Relaxed structures: MnFe2Ni3

Films of MnFe2Ni3 with (110) faces were cut to different thicknesses. Each has the bulk's composition, and bare surfaces. Indices refer to the conventional cell of the ordered crystal (Pmmm). On the tetragonal axes of the simpler crystal in which Mn and Fe aren't told apart, (110) is of the type {101}. The in-plane lattice was held at the bulk's, and all atoms relaxed.

The (110) surface of MnFe2Ni3 (Pmmm), 6.1 Å film, spin-polarized, relaxed in PBEsol (Quantum ESPRESSO):
18
Lattice="7.4165 0 0 0 4.3089 0 0 0 17.041" pbc="T T F"
Mn 0 3.06 6.298
Ni 3.708 0.846 6.517
Ni 1.261 0.875 6.52
Ni 6.155 0.875 6.52
Fe 2.504 3.011 6.527
Fe 4.913 3.011 6.527
Mn 0 1.502 8.52
Fe 2.511 1.502 8.52
Fe 4.905 1.502 8.52
Ni 1.236 3.656 8.52
Ni 3.708 3.656 8.52
Ni 6.181 3.656 8.52
Ni 1.261 2.128 10.521
Ni 6.155 2.128 10.521
Ni 3.708 2.157 10.524
Fe 2.504 4.301 10.514
Fe 4.913 4.301 10.514
Mn 0 4.253 10.743

The (110) surface of MnFe2Ni3 (Pmmm), 8.1 Å film, spin-polarized, relaxed in PBEsol (Quantum ESPRESSO):
24
Lattice="7.4165 0 0 0 4.3089 0 0 0 19.0615" pbc="T T F"
Mn 0 3.124 6.267
Ni 1.264 0.935 6.509
Ni 3.708 0.901 6.528
Ni 6.152 0.935 6.509
Fe 2.518 3.067 6.491
Fe 4.898 3.067 6.491
Fe 2.506 1.523 8.535
Fe 4.91 1.523 8.535
Mn 0 1.55 8.478
Ni 1.244 3.668 8.474
Ni 3.708 3.671 8.505
Ni 6.172 3.668 8.474
Fe 2.506 0.077 10.526
Fe 4.91 0.077 10.526
Mn 0 0.05 10.583
Ni 1.244 2.241 10.587
Ni 3.708 2.238 10.556
Ni 6.172 2.241 10.587
Ni 3.708 0.699 12.533
Ni 1.264 0.665 12.553
Ni 6.152 0.665 12.553
Fe 2.518 2.841 12.57
Fe 4.898 2.841 12.57
Mn 0 2.785 12.794
